Relaxed structures: Ti5Ge3

One point defect at a time was put into Ti5Ge3: Ti vacancy (14-fold site); Ge-on-Ti antisite (14-fold site); Ge vacancy (9-fold site). The perfect cell has 32 atoms. Its lattice was held, and the atoms relaxed.

Ti5Ge3 (Fmmm), relaxed in r2SCAN:
{"group": "Fmmm", "cell": {"a": 9.401, "b": 9.401, "c": 11.592}, "sites": [["Ge", "8f", 0.25, 0.25, 0.25], ["Ge", "8g", 0.138, 0, 0], ["Ge", "8h", 0, 0.138, 0.5], ["Ti", "8e", 0.25, 0.25, 0], ["Ti", "16m", 0, 0.1602, 0.1535], ["Ti", "16n", 0.16, 0, 0.3464]]}

Ti5Ge3 (Fmmm), relaxed in PBEsol:
{"group": "Fmmm", "cell": {"a": 9.348, "b": 9.348, "c": 11.438}, "sites": [["Ge", "8f", 0.25, 0.25, 0.25], ["Ge", "8g", 0.1382, 0, 0], ["Ge", "8h", 0, 0.1382, 0.5], ["Ti", "8e", 0.25, 0.25, 0], ["Ti", "16m", 0, 0.1601, 0.154], ["Ti", "16n", 0.1599, 0, 0.3459]]}

Ti5Ge3 (Fmmm), relaxed in r2SCAN+D3(BJ)-ATM:
{"group": "Fmmm", "cell": {"a": 9.374, "b": 9.374, "c": 11.514}, "sites": [["Ge", "8f", 0.25, 0.25, 0.25], ["Ge", "8g", 0.1379, 0, 0], ["Ge", "8h", 0, 0.1379, 0.5], ["Ti", "8e", 0.25, 0.25, 0], ["Ti", "16m", 0, 0.16, 0.1537], ["Ti", "16n", 0.1599, 0, 0.3462]]}

A neutral Ti vacancy (14-fold site) in Ti5Ge3 (Fmmm), 32-atom cell, relaxed in r2SCAN:
{"group": "C2/m", "cell": {"a": 9.401, "b": 11.592, "c": 9.401, "beta": 90.0}, "sites": [["Ge", "4g", 0, 0.2606, 0], ["Ge", "4h", 0, 0.25, 0.5], ["Ge", "4i", 0.1124, 0, 0.2476], ["Ge", "4i", 0.114, 0.5, 0.7497], ["Ge", "4i", 0.2468, 0, 0.8869], ["Ge", "4i", 0.2499, 0.5, 0.3867], ["Ti", "2b", 0, 0.5, 0], ["Ti", "2c", 0, 0, 0.5], ["Ti", "2d", 0, 0.5, 0.5], ["Ti", "8j", 0.0876, 0.1535, 0.7523], ["Ti", "8j", 0.089, 0.3476, 0.2498], ["Ti", "8j", 0.2467, 0.1536, 0.088], ["Ti", "8j", 0.2489, 0.1527, 0.4111]]}

A neutral Ti vacancy (14-fold site) in Ti5Ge3 (Fmmm), 32-atom cell, relaxed in PBEsol:
{"group": "C2/m", "cell": {"a": 9.348, "b": 11.438, "c": 9.348, "beta": 90.0}, "sites": [["Ge", "4g", 0, 0.258, 0], ["Ge", "4h", 0, 0.2507, 0.5], ["Ge", "4i", 0.1108, 0, 0.245], ["Ge", "4i", 0.1137, 0.5, 0.75], ["Ge", "4i", 0.2446, 0, 0.8891], ["Ge", "4i", 0.25, 0.5, 0.3865], ["Ti", "2b", 0, 0.5, 0], ["Ti", "2c", 0, 0, 0.5], ["Ti", "2d", 0, 0.5, 0.5], ["Ti", "8j", 0.0885, 0.1548, 0.7503], ["Ti", "8j", 0.0896, 0.3471, 0.2484], ["Ti", "8j", 0.2482, 0.1528, 0.4107], ["Ti", "8j", 0.2495, 0.1554, 0.0892]]}

A neutral Ti vacancy (14-fold site) in Ti5Ge3 (Fmmm), 32-atom cell, relaxed in r2SCAN+D3(BJ)-ATM:
{"group": "C2/m", "cell": {"a": 9.374, "b": 11.514, "c": 9.374, "beta": 90.0}, "sites": [["Ge", "4g", 0, 0.2601, 0], ["Ge", "4h", 0, 0.25, 0.5], ["Ge", "4i", 0.1124, 0, 0.2473], ["Ge", "4i", 0.114, 0.5, 0.7498], ["Ge", "4i", 0.2467, 0, 0.8869], ["Ge", "4i", 0.2499, 0, 0.6132], ["Ti", "2b", 0, 0.5, 0], ["Ti", "2c", 0, 0, 0.5], ["Ti", "2d", 0, 0.5, 0.5], ["Ti", "8j", 0.0876, 0.1537, 0.7526], ["Ti", "8j", 0.0892, 0.3473, 0.2499], ["Ti", "8j", 0.2462, 0.1537, 0.0879], ["Ti", "8j", 0.249, 0.1529, 0.4108]]}

A neutral Ge-on-Ti antisite (14-fold site) in Ti5Ge3 (Fmmm), 32-atom cell, relaxed in r2SCAN:
{"group": "C2/m", "cell": {"a": 9.401, "b": 11.592, "c": 9.401, "beta": 90.0}, "sites": [["Ge", "2a", 0, 0, 0], ["Ge", "4g", 0, 0.2669, 0], ["Ge", "4h", 0, 0.2493, 0.5], ["Ge", "4i", 0.1124, 0.5, 0.751], ["Ge", "4i", 0.1174, 0, 0.2575], ["Ge", "4i", 0.2422, 0.5, 0.1187], ["Ge", "4i", 0.2495, 0, 0.6111], ["Ti", "2b", 0, 0.5, 0], ["Ti", "2c", 0, 0, 0.5], ["Ti", "2d", 0, 0.5, 0.5], ["Ti", "8j", 0.0864, 0.1531, 0.7545], ["Ti", "8j", 0.088, 0.3459, 0.2509], ["Ti", "8j", 0.2447, 0.1532, 0.0853], ["Ti", "8j", 0.2495, 0.3453, 0.5901]]}

A neutral Ge-on-Ti antisite (14-fold site) in Ti5Ge3 (Fmmm), 32-atom cell, relaxed in PBEsol:
{"group": "C2/m", "cell": {"a": 9.348, "b": 11.438, "c": 9.348, "beta": 90.0}, "sites": [["Ge", "2a", 0, 0, 0], ["Ge", "4g", 0, 0.2652, 0], ["Ge", "4h", 0, 0.2494, 0.5], ["Ge", "4i", 0.1116, 0.5, 0.7511], ["Ge", "4i", 0.1171, 0, 0.2574], ["Ge", "4i", 0.2419, 0.5, 0.118], ["Ge", "4i", 0.2497, 0, 0.6107], ["Ti", "2b", 0, 0.5, 0], ["Ti", "2c", 0, 0, 0.5], ["Ti", "2d", 0, 0.5, 0.5], ["Ti", "8j", 0.0874, 0.1535, 0.7534], ["Ti", "8j", 0.0885, 0.3451, 0.2505], ["Ti", "8j", 0.2463, 0.1535, 0.0859], ["Ti", "8j", 0.2495, 0.3448, 0.5904]]}

A neutral Ge-on-Ti antisite (14-fold site) in Ti5Ge3 (Fmmm), 32-atom cell, relaxed in r2SCAN+D3(BJ)-ATM:
{"group": "C2/m", "cell": {"a": 9.374, "b": 11.514, "c": 9.374, "beta": 90.0}, "sites": [["Ge", "2a", 0, 0, 0], ["Ge", "4g", 0, 0.2665, 0], ["Ge", "4h", 0, 0.2492, 0.5], ["Ge", "4i", 0.1123, 0.5, 0.751], ["Ge", "4i", 0.1176, 0, 0.2575], ["Ge", "4i", 0.2422, 0.5, 0.1188], ["Ge", "4i", 0.2495, 0, 0.6111], ["Ti", "2b", 0, 0.5, 0], ["Ti", "2c", 0, 0, 0.5], ["Ti", "2d", 0, 0.5, 0.5], ["Ti", "8j", 0.0866, 0.1532, 0.7548], ["Ti", "8j", 0.0882, 0.3455, 0.251], ["Ti", "8j", 0.2447, 0.1534, 0.0853], ["Ti", "8j", 0.2495, 0.345, 0.5903]]}

A neutral Ge vacancy (9-fold site) in Ti5Ge3 (Fmmm), 32-atom cell, relaxed in r2SCAN:
{"group": "Cmm2", "cell": {"a": 9.401, "b": 11.592, "c": 9.401}, "sites": [["Ge", "2a", 0, 0, 0.6123], ["Ge", "2a", 0, 0, 0.8932], ["Ge", "2b", 0, 0.5, 0.3806], ["Ge", "4c", 0.25, 0.25, 0.0002], ["Ge", "4c", 0.25, 0.25, 0.5001], ["Ge", "4d", 0.1375, 0.5, 0.7509], ["Ge", "4d", 0.1406, 0, 0.2484], ["Ti", "4d", 0.2401, 0.5, 0.003], ["Ti", "4d", 0.25, 0, 0.5008], ["Ti", "4e", 0, 0.1532, 0.4082], ["Ti", "4e", 0, 0.1556, 0.09], ["Ti", "4e", 0, 0.3418, 0.8994], ["Ti", "4e", 0, 0.3473, 0.5899], ["Ti", "8f", 0.1574, 0.3457, 0.2527], ["Ti", "8f", 0.1597, 0.1527, 0.7524]]}

A neutral Ge vacancy (9-fold site) in Ti5Ge3 (Fmmm), 32-atom cell, relaxed in PBEsol:
{"group": "Cmm2", "cell": {"a": 9.348, "b": 11.438, "c": 9.348}, "sites": [["Ge", "2a", 0, 0, 0.6122], ["Ge", "2a", 0, 0, 0.8934], ["Ge", "2b", 0, 0.5, 0.3812], ["Ge", "4c", 0.25, 0.25, 0.0001], ["Ge", "4c", 0.25, 0.25, 0.5], ["Ge", "4d", 0.1378, 0.5, 0.7507], ["Ge", "4d", 0.1405, 0, 0.2484], ["Ti", "4d", 0.2391, 0.5, 0.0034], ["Ti", "4d", 0.2499, 0.5, 0.5005], ["Ti", "4e", 0, 0.1538, 0.4082], ["Ti", "4e", 0, 0.156, 0.0902], ["Ti", "4e", 0, 0.3419, 0.9009], ["Ti", "4e", 0, 0.3467, 0.59], ["Ti", "8f", 0.1568, 0.3451, 0.252], ["Ti", "8f", 0.1596, 0.1534, 0.7522]]}

A neutral Ge vacancy (9-fold site) in Ti5Ge3 (Fmmm), 32-atom cell, relaxed in r2SCAN+D3(BJ)-ATM:
{"group": "Cmm2", "cell": {"a": 9.374, "b": 11.514, "c": 9.374}, "sites": [["Ge", "2a", 0, 0, 0.6124], ["Ge", "2a", 0, 0, 0.8933], ["Ge", "2b", 0, 0.5, 0.3809], ["Ge", "4c", 0.25, 0.25, 0.0001], ["Ge", "4c", 0.25, 0.25, 0.4999], ["Ge", "4d", 0.1374, 0.5, 0.751], ["Ge", "4d", 0.1405, 0, 0.2484], ["Ti", "4d", 0.2396, 0.5, 0.0033], ["Ti", "4d", 0.25, 0, 0.5008], ["Ti", "4e", 0, 0.1534, 0.4081], ["Ti", "4e", 0, 0.156, 0.0903], ["Ti", "4e", 0, 0.3419, 0.8999], ["Ti", "4e", 0, 0.3471, 0.5901], ["Ti", "8f", 0.157, 0.3457, 0.2523], ["Ti", "8f", 0.1597, 0.153, 0.7522]]}
